Relaxed structures: HfWC

In HfWC, every C atom was replaced by N or Si. Each began in the structure of HfWC, and the atoms and the lattice relaxed within its symmetry.

HfWN (P3m1), relaxed in PBE (VASP):
{"group": "P3m1", "cell": {"a": 3.14, "c": 4.836}, "sites": [["Hf", "1b", "1/3", "2/3", 0.2552], ["N", "1a", 0, 0, 0.9924], ["W", "1c", "2/3", "1/3", 0.7523]]}

HfWN (P3m1), held on the lattice of HfWC, relaxed in PBEsol (our DFT code):
{"group": "P3m1", "cell": {"a": 3.093, "c": 4.989}, "sites": [["Hf", "1b", "1/3", "2/3", 0.2557], ["N", "1a", 0, 0, 0.9901], ["W", "1c", "2/3", "1/3", 0.7542]]}

HfWN (P3m1), held on the lattice of HfWC, relaxed in PBE (VASP):
{"group": "P3m1", "cell": {"a": 3.122, "c": 5.028}, "sites": [["Hf", "1b", "1/3", "2/3", 0.2558], ["N", "1a", 0, 0, 0.9918], ["W", "1c", "2/3", "1/3", 0.7524]]}

HfWN (P3m1), held on the lattice of HfWC, relaxed in r2SCAN (our DFT code):
{"group": "P3m1", "cell": {"a": 3.111, "c": 5.009}, "sites": [["Hf", "1b", "1/3", "2/3", 0.2574], ["N", "1a", 0, 0, 0.9916], ["W", "1c", "2/3", "1/3", 0.7509]]}
